Relaxed structures: Mo6Ni7

Films of Mo6Ni7 with (10-11) faces were cut to different thicknesses. Each has the bulk's composition, and bare surfaces. The in-plane lattice was held at the bulk's, and all atoms relaxed.

Mo6Ni7 (R-3m), relaxed in r2SCAN+rVV10:
{"group": "R-3m", "cell": {"a": 4.704, "c": 25.475}, "sites": [["Mo", "6c", 0, 0, 0.1686], ["Mo", "6c", 0, 0, 0.3478], ["Mo", "6c", 0, 0, 0.4529], ["Ni", "3a", 0, 0, 0], ["Ni", "18h", 0.0014, 0.5007, 0.4099]]}

The (10-11) surface of Mo6Ni7 (R-3m), 4.0 Å film, relaxed in r2SCAN:
13
Lattice="8.941 0.003 0 -1.2452 4.5485 0 0 0 16.6395" pbc="T T F"
Ni 5.972 1.635 6.729
Mo 3.751 3.471 6.862
Mo 6.55 4.238 7.34
Mo 3.682 1.008 7.599
Ni 1.149 1.539 7.848
Ni 0.527 3.809 7.848
Ni 7.695 2.107 8.32
Ni 5.922 0.401 8.791
Ni 5.3 2.671 8.791
Mo 2.767 3.202 9.041
Mo 7.595 4.524 9.299
Mo 2.699 0.739 9.778
Ni 0.477 2.575 9.911

The (10-11) surface of Mo6Ni7 (R-3m), 4.0 Å film, relaxed in PBEsol:
13
Lattice="8.8954 0 0 -1.2404 4.5308 0 0 0 16.6395" pbc="T T F"
Ni 5.941 1.626 6.732
Mo 3.766 3.466 6.875
Mo 6.522 4.221 7.33
Mo 3.669 1.005 7.608
Ni 1.135 1.53 7.843
Ni 0.515 3.792 7.843
Ni 7.655 2.096 8.32
Ni 5.899 0.399 8.796
Ni 5.28 2.661 8.796
Mo 2.745 3.187 9.031
Mo 7.548 4.502 9.31
Mo 2.649 0.725 9.765
Ni 0.473 2.565 9.908

The (10-11) surface of Mo6Ni7 (R-3m), 4.0 Å film, relaxed in r2SCAN+rVV10:
13
Lattice="8.9154 0.0024 0 -1.2419 4.5366 0 0 0 16.6395" pbc="T T F"
Ni 5.956 1.631 6.729
Mo 3.743 3.463 6.859
Mo 6.533 4.227 7.335
Mo 3.67 1.005 7.597
Ni 1.144 1.535 7.847
Ni 0.524 3.798 7.847
Ni 7.673 2.101 8.32
Ni 5.906 0.401 8.793
Ni 5.286 2.663 8.793
Mo 2.76 3.194 9.043
Mo 7.57 4.511 9.304
Mo 2.687 0.736 9.78
Ni 0.474 2.568 9.91

The (10-11) surface of Mo6Ni7 (R-3m), 8.0 Å film, relaxed in r2SCAN:
26
Lattice="8.941 0.003 0 -1.2452 4.5485 0 0 0 20.6566" pbc="T T F"
Ni 5.854 1.602 6.64
Mo 4.208 3.597 6.738
Mo 6.812 4.309 7.277
Mo 3.691 1.01 7.678
Ni 1.138 1.511 7.873
Ni 0.504 3.828 7.873
Ni 7.733 2.117 8.155
Ni 6.057 0.443 8.751
Ni 5.439 2.704 8.751
Mo 2.917 3.243 8.966
Mo 7.218 4.421 9.706
Ni 0.402 2.555 9.878
Mo 2.081 0.57 10.051
Mo 4.368 1.196 10.606
Ni 4.801 3.759 10.778
Mo 6.926 1.896 10.951
Mo 2.286 3.071 11.691
Ni 0.391 1.322 11.905
Ni -0.236 3.61 11.905
Ni 6.411 4.2 12.502
Ni 5.31 0.254 12.784
Ni 4.699 2.486 12.784
Mo 2.758 0.755 12.979
Mo 7.332 2.007 13.379
Mo 0.995 2.717 13.919
Ni 0.595 0.163 14.016

The (10-11) surface of Mo6Ni7 (R-3m), 8.0 Å film, relaxed in PBEsol:
26
Lattice="8.8954 0 0 -1.2404 4.5308 0 0 0 20.6566" pbc="T T F"
Ni 5.829 1.596 6.656
Mo 4.084 3.553 6.793
Mo 6.769 4.288 7.295
Mo 3.666 1.003 7.701
Ni 1.127 1.505 7.865
Ni 0.496 3.81 7.865
Ni 7.681 2.103 8.164
Ni 6.015 0.433 8.754
Ni 5.397 2.691 8.754
Mo 2.88 3.223 9.003
Mo 7.18 4.401 9.706
Ni 0.385 2.54 9.874
Mo 2.074 0.568 10.034
Mo 4.34 1.188 10.623
Ni 4.79 3.746 10.783
Mo 6.89 1.886 10.951
Mo 2.295 3.063 11.654
Ni 0.4 1.323 11.902
Ni -0.222 3.596 11.902
Ni 6.389 4.184 12.492
Ni 5.287 0.251 12.792
Ni 4.678 2.477 12.792
Mo 2.749 0.753 12.956
Mo 7.3 1.999 13.361
Mo 1.091 2.734 13.864
Ni 0.586 0.16 14.001

The (10-11) surface of Mo6Ni7 (R-3m), 8.0 Å film, relaxed in r2SCAN+rVV10:
26
Lattice="8.9154 0.0024 0 -1.2419 4.5366 0 0 0 20.6566" pbc="T T F"
Ni 5.847 1.601 6.648
Mo 4.171 3.58 6.751
Mo 6.789 4.297 7.278
Mo 3.681 1.008 7.681
Ni 1.132 1.508 7.874
Ni 0.5 3.816 7.874
Ni 7.708 2.11 8.161
Ni 6.038 0.44 8.754
Ni 5.42 2.697 8.754
Mo 2.901 3.232 8.978
Mo 7.198 4.409 9.707
Ni 0.397 2.547 9.877
Mo 2.074 0.568 10.049
Mo 4.356 1.192 10.608
Ni 4.791 3.75 10.779
Mo 6.905 1.89 10.949
Mo 2.287 3.064 11.679
Ni 0.392 1.32 11.902
Ni -0.232 3.6 11.902
Ni 6.395 4.189 12.496
Ni 5.298 0.253 12.782
Ni 4.688 2.481 12.782
Mo 2.748 0.752 12.976
Mo 7.315 2.002 13.379
Mo 1.016 2.716 13.906
Ni 0.582 0.159 14.009

The (10-11) surface of Mo6Ni7 (R-3m), 12.1 Å film, relaxed in r2SCAN:
39
Lattice="8.941 0.003 0 -1.2452 4.5485 0 0 0 24.6736" pbc="T T F"
Ni 5.885 1.611 6.622
Mo 4.187 3.591 6.746
Mo 6.847 4.319 7.283
Mo 3.696 1.012 7.649
Ni 1.137 1.509 7.881
Ni 0.502 3.828 7.881
Ni 7.739 2.119 8.171
Ni 6.07 0.448 8.72
Ni 5.452 2.706 8.72
Mo 2.901 3.239 8.918
Mo 7.214 4.42 9.73
Ni 0.411 2.557 9.896
Mo 2.057 0.563 10.082
Mo 4.334 1.187 10.551
Ni 4.78 3.753 10.716
Mo 6.907 1.891 10.968
Mo 2.363 3.092 11.634
Ni 0.416 1.344 11.929
Ni -0.203 3.604 11.929
Ni 6.449 4.21 12.337
Ni 5.405 0.265 12.744
Ni 4.786 2.525 12.744
Mo 2.839 0.777 13.04
Mo 7.236 1.981 13.705
Ni 0.422 0.115 13.958
Mo 0.868 2.682 14.122
Mo 3.145 3.306 14.591
Ni 4.791 1.312 14.777
Mo 5.684 4.001 14.944
Mo 2.301 0.63 15.756
Ni -0.25 1.163 15.953
Ni -0.868 3.421 15.953
Ni 6.405 1.753 16.502
Ni 4.7 0.04 16.792
Ni 4.065 2.359 16.792
Mo 1.506 2.857 17.025
Mo 6.051 4.101 17.391
Mo 1.015 0.278 17.927
Ni 8.258 2.261 18.051

The (10-11) surface of Mo6Ni7 (R-3m), 12.1 Å film, relaxed in PBEsol:
39
Lattice="8.8954 0 0 -1.2404 4.5308 0 0 0 24.6736" pbc="T T F"
Ni 5.863 1.605 6.644
Mo 4.095 3.556 6.791
Mo 6.795 4.295 7.301
Mo 3.672 1.005 7.682
Ni 1.126 1.502 7.888
Ni 0.494 3.812 7.888
Ni 7.691 2.105 8.195
Ni 6.027 0.439 8.73
Ni 5.41 2.692 8.73
Mo 2.863 3.219 8.962
Mo 7.176 4.4 9.736
Ni 0.403 2.546 9.904
Mo 2.047 0.56 10.086
Mo 4.31 1.18 10.568
Ni 4.756 3.737 10.722
Mo 6.87 1.881 10.97
Mo 2.354 3.08 11.639
Ni 0.413 1.339 11.927
Ni -0.203 3.589 11.927
Ni 6.415 4.191 12.337
Ni 5.377 0.263 12.746
Ni 4.762 2.513 12.746
Mo 2.82 0.772 13.034
Mo 7.2 1.971 13.704
Ni 0.419 0.115 13.951
Mo 0.865 2.672 14.105
Mo 3.128 3.291 14.587
Ni 4.771 1.306 14.769
Mo 5.654 3.983 14.938
Mo 2.312 0.633 15.712
Ni -0.236 1.16 15.944
Ni -0.852 3.412 15.944
Ni 6.379 1.746 16.478
Ni 4.681 0.04 16.785
Ni 4.048 2.35 16.785
Mo 1.503 2.847 16.992
Mo 6.035 4.087 17.373
Mo 1.079 0.295 17.883
Ni 8.207 2.247 18.03

The (10-11) surface of Mo6Ni7 (R-3m), 12.1 Å film, relaxed in r2SCAN+rVV10:
39
Lattice="8.9154 0.0024 0 -1.2419 4.5366 0 0 0 24.6736" pbc="T T F"
Ni 5.88 1.61 6.635
Mo 4.154 3.575 6.758
Mo 6.821 4.306 7.286
Mo 3.684 1.009 7.658
Ni 1.129 1.505 7.888
Ni 0.496 3.816 7.888
Ni 7.714 2.112 8.185
Ni 6.049 0.445 8.726
Ni 5.432 2.698 8.726
Mo 2.885 3.228 8.936
Mo 7.193 4.407 9.735
Ni 0.407 2.55 9.903
Mo 2.049 0.561 10.086
Mo 4.322 1.183 10.556
Ni 4.769 3.744 10.72
Mo 6.885 1.885 10.968
Mo 2.359 3.084 11.637
Ni 0.413 1.34 11.931
Ni -0.204 3.594 11.931
Ni 6.43 4.199 12.337
Ni 5.391 0.264 12.743
Ni 4.774 2.518 12.743
Mo 2.828 0.774 13.036
Mo 7.217 1.976 13.706
Ni 0.418 0.114 13.954
Mo 0.865 2.675 14.117
Mo 3.138 3.297 14.588
Ni 4.78 1.309 14.771
Mo 5.668 3.99 14.939
Mo 2.302 0.63 15.738
Ni -0.245 1.16 15.947
Ni -0.862 3.413 15.947
Ni 6.388 1.749 16.488
Ni 4.691 0.042 16.786
Ni 4.058 2.353 16.786
Mo 1.503 2.85 17.016
Mo 6.039 4.092 17.388
Mo 1.033 0.283 17.916
Ni 8.222 2.251 18.039
